Relaxed structures: In2AlP2Sb

In In2AlP2Sb, every P atom was replaced by N or As. Each began in the structure of In2AlP2Sb, and the atoms and the lattice relaxed within its symmetry.

In2AlP2Sb (P3m1), relaxed in r2SCAN+SOC (our DFT code):
{"group": "P3m1", "cell": {"a": 4.21, "c": 10.47}, "sites": [["Al", "1a", 0, 0, 0.0191], ["In", "1b", "1/3", "2/3", 0.3272], ["In", "1c", "2/3", "1/3", 0.6497], ["P", "1b", "1/3", "2/3", 0.0808], ["P", "1c", "2/3", "1/3", 0.4074], ["Sb", "1a", 0, 0, 0.7659]]}

In2AlP2Sb (P3m1), relaxed in SCAN+rVV10 (VASP):
{"group": "P3m1", "cell": {"a": 4.188, "c": 10.415}, "sites": [["Al", "1a", 0, 0, 0.0193], ["In", "1b", "1/3", "2/3", 0.3272], ["In", "1c", "2/3", "1/3", 0.6501], ["P", "1b", "1/3", "2/3", 0.0803], ["P", "1c", "2/3", "1/3", 0.4078], ["Sb", "1a", 0, 0, 0.7653]]}

In2AlP2Sb (P3m1), relaxed in LDA (CP2K):
{"group": "P3m1", "cell": {"a": 4.166, "c": 10.345}, "sites": [["Al", "1a", 0, 0, 0.0199], ["In", "1b", "1/3", "2/3", 0.3271], ["In", "1c", "2/3", "1/3", 0.6496], ["P", "1b", "1/3", "2/3", 0.0802], ["P", "1c", "2/3", "1/3", 0.4071], ["Sb", "1a", 0, 0, 0.766]]}

In2AlN2Sb (P3m1), unstable to distortion according to a learned potential, relaxed in r2SCAN (our DFT code):
{"group": "P3m1", "cell": {"a": 3.276, "c": 12.131}, "sites": [["Al", "1a", 0, 0, 0.0714], ["In", "1b", "1/3", "2/3", 0.2984], ["In", "1c", "2/3", "1/3", 0.5513], ["N", "1b", "1/3", "2/3", 0.1149], ["N", "1c", "2/3", "1/3", 0.3698], ["Sb", "1a", 0, 0, 0.8443]]}

In2AlN2Sb (P3m1), unstable to distortion according to a learned potential, relaxed in r2SCAN+SOC (our DFT code):
{"group": "P3m1", "cell": {"a": 3.276, "c": 12.163}, "sites": [["Al", "1a", 0, 0, 0.0718], ["In", "1b", "1/3", "2/3", 0.2982], ["In", "1c", "2/3", "1/3", 0.5503], ["N", "1b", "1/3", "2/3", 0.1151], ["N", "1c", "2/3", "1/3", 0.3693], ["Sb", "1a", 0, 0, 0.8454]]}

In2AlN2Sb (P3m1), unstable to distortion according to a learned potential, relaxed in SCAN+rVV10 (VASP):
{"group": "P3m1", "cell": {"a": 3.262, "c": 11.942}, "sites": [["Al", "1a", 0, 0, 0.0695], ["In", "1b", "1/3", "2/3", 0.2997], ["In", "1c", "2/3", "1/3", 0.5567], ["N", "1b", "1/3", "2/3", 0.1131], ["N", "1c", "2/3", "1/3", 0.3725], ["Sb", "1a", 0, 0, 0.8384]]}

In2AlN2Sb (P3m1), unstable to distortion according to a learned potential, relaxed in HSE06 (our DFT code):
{"group": "P3m1", "cell": {"a": 3.265, "c": 12.008}, "sites": [["Al", "1a", 0, 0, 0.0703], ["In", "1b", "1/3", "2/3", 0.2993], ["In", "1c", "2/3", "1/3", 0.5537], ["N", "1b", "1/3", "2/3", 0.1148], ["N", "1c", "2/3", "1/3", 0.3708], ["Sb", "1a", 0, 0, 0.8411]]}

In2AlN2Sb (P3m1), unstable to distortion according to a learned potential, relaxed in LDA (CP2K):
{"group": "P3m1", "cell": {"a": 3.251, "c": 11.744}, "sites": [["Al", "1a", 0, 0, 0.0681], ["In", "1b", "1/3", "2/3", 0.3], ["In", "1c", "2/3", "1/3", 0.5609], ["N", "1b", "1/3", "2/3", 0.1117], ["N", "1c", "2/3", "1/3", 0.374], ["Sb", "1a", 0, 0, 0.8353]]}

In2AlAs2Sb (P3m1), relaxed in r2SCAN+SOC (our DFT code):
{"group": "P3m1", "cell": {"a": 4.317, "c": 10.666}, "sites": [["Al", "1a", 0, 0, 0.0132], ["As", "1b", "1/3", "2/3", 0.0778], ["As", "1c", "2/3", "1/3", 0.4106], ["In", "1b", "1/3", "2/3", 0.3275], ["In", "1c", "2/3", "1/3", 0.6568], ["Sb", "1a", 0, 0, 0.764]]}

In2AlAs2Sb (P3m1), relaxed in SCAN+rVV10 (VASP):
{"group": "P3m1", "cell": {"a": 4.287, "c": 10.618}, "sites": [["Al", "1a", 0, 0, 0.0137], ["As", "1b", "1/3", "2/3", 0.0776], ["As", "1c", "2/3", "1/3", 0.411], ["In", "1b", "1/3", "2/3", 0.3266], ["In", "1c", "2/3", "1/3", 0.6571], ["Sb", "1a", 0, 0, 0.764]]}

In2AlAs2Sb (P3m1), relaxed in HSE06 (our DFT code):
{"group": "P3m1", "cell": {"a": 4.317, "c": 10.657}, "sites": [["Al", "1a", 0, 0, 0.0128], ["As", "1b", "1/3", "2/3", 0.0779], ["As", "1c", "2/3", "1/3", 0.4107], ["In", "1b", "1/3", "2/3", 0.3275], ["In", "1c", "2/3", "1/3", 0.6573], ["Sb", "1a", 0, 0, 0.7637]]}

In2AlAs2Sb (P3m1), held on the lattice of In2AlP2Sb, relaxed in r2SCAN (our DFT code):
{"group": "P3m1", "cell": {"a": 4.211, "c": 10.47}, "sites": [["Al", "1a", 0, 0, 0.0145], ["As", "1b", "1/3", "2/3", 0.077], ["As", "1c", "2/3", "1/3", 0.4103], ["In", "1b", "1/3", "2/3", 0.3262], ["In", "1c", "2/3", "1/3", 0.6558], ["Sb", "1a", 0, 0, 0.7662]]}

In2AlAs2Sb (P3m1), held on the lattice of In2AlP2Sb, relaxed in PBEsol (our DFT code):
{"group": "P3m1", "cell": {"a": 4.193, "c": 10.425}, "sites": [["Al", "1a", 0, 0, 0.0153], ["As", "1b", "1/3", "2/3", 0.0767], ["As", "1c", "2/3", "1/3", 0.4101], ["In", "1b", "1/3", "2/3", 0.3259], ["In", "1c", "2/3", "1/3", 0.6555], ["Sb", "1a", 0, 0, 0.7665]]}

In2AlAs2Sb (P3m1), held on the lattice of In2AlP2Sb, relaxed in r2SCAN+SOC (our DFT code):
{"group": "P3m1", "cell": {"a": 4.21, "c": 10.47}, "sites": [["Al", "1a", 0, 0, 0.0146], ["As", "1b", "1/3", "2/3", 0.077], ["As", "1c", "2/3", "1/3", 0.4103], ["In", "1b", "1/3", "2/3", 0.3262], ["In", "1c", "2/3", "1/3", 0.6557], ["Sb", "1a", 0, 0, 0.7662]]}

In2AlAs2Sb (P3m1), held on the lattice of In2AlP2Sb, relaxed in SCAN+rVV10 (VASP):
{"group": "P3m1", "cell": {"a": 4.188, "c": 10.415}, "sites": [["Al", "1a", 0, 0, 0.0147], ["As", "1b", "1/3", "2/3", 0.0768], ["As", "1c", "2/3", "1/3", 0.4106], ["In", "1b", "1/3", "2/3", 0.3263], ["In", "1c", "2/3", "1/3", 0.6561], ["Sb", "1a", 0, 0, 0.7655]]}

In2AlAs2Sb (P3m1), held on the lattice of In2AlP2Sb, relaxed in HSE06 (our DFT code):
{"group": "P3m1", "cell": {"a": 4.207, "c": 10.454}, "sites": [["Al", "1a", 0, 0, 0.0142], ["As", "1b", "1/3", "2/3", 0.077], ["As", "1c", "2/3", "1/3", 0.4104], ["In", "1b", "1/3", "2/3", 0.3263], ["In", "1c", "2/3", "1/3", 0.6561], ["Sb", "1a", 0, 0, 0.766]]}

In2AlAs2Sb (P3m1), held on the lattice of In2AlP2Sb, relaxed in LDA (CP2K):
{"group": "P3m1", "cell": {"a": 4.166, "c": 10.345}, "sites": [["Al", "1a", 0, 0, 0.015], ["As", "1b", "1/3", "2/3", 0.0762], ["As", "1c", "2/3", "1/3", 0.4103], ["In", "1b", "1/3", "2/3", 0.3259], ["In", "1c", "2/3", "1/3", 0.6562], ["Sb", "1a", 0, 0, 0.7665]]}
